CdHgSn2O6 (R3)

CdHgSn2O6 was derived from HgSnO3 (R32; itself made from Ga2O3 by substitution) by replacing 50% of the Hg by Cd in an ordered pattern.

VASP relaxed the cell in PBEsol, with PBE PAW potentials (O, Cd, Sn_d, Hg), a 520 eV cutoff, Gaussian smearing of 0.1 eV. That geometry also served for r2SCAN (VASP) and PBE (GPAW). A copy was also relaxed with the machine-learned potential MACE-MPA-0.

Computing times, on virtual CPUs of a shared server
Method | k-points | One run
PBEsol (VASP) | 7×7×7 | not given
PBE (GPAW) | 7×7×7 | 3.9 min on 4 CPUs
r2SCAN (VASP) | 7×7×7 | not given
MACE-MPA-0 | n/a | under 1 s on 1 CPU
One run is the wall time to compute the 10-atom cell from scratch, at fixed geometry with those k-points, plus any analysis of its bands, orbitals and charges, which differs between methods.

Spin-orbit coupling is left out of the properties listed below, though the crystal holds Hg.

Property | Method and value
Band gap (eV) | PBEsol gives 0.15, r2SCAN gives 0.68, PBE gives 0.27
Formation energy (eV/atom) | PBEsol gives −1.306, MACE-MPA-0 gives −1.365
Volume per atom (Å³) | PBEsol gives 13.25, MACE-MPA-0 gives 13.72
Bulk modulus (GPa) | MACE-MPA-0 gives 115

At 0 K, MACE-MPA-0 finds no imaginary vibration in a supercell of 80 atoms. Its PBEsol energy of mixing from HgSnO3 and CdSnO3 in the R32 structure is −9 meV/atom.

The crystal is trigonal (R3). Its primitive cell in extended XYZ format, in Å:
10
Lattice="2.8156 1.6256 4.8256 -2.8156 1.6256 4.8256 0 -3.2512 4.8256" pbc="T T T"
O -1.873 -0.061 4.93
O 0.884 1.653 4.93
O 0.989 -1.592 4.93
O -0.847 1.255 7.303
O -0.663 -1.361 7.303
O 1.511 0.106 7.303
Sn 0 0 5.769
Sn 0 0 8.806
Cd 0 0 1.451
Hg 0 0 12.421

Cd has 6 O at 2.25 to 2.36 Å; Sn has 6 O at 2.05 to 2.16 Å; Hg has 3 O at 2.19 Å.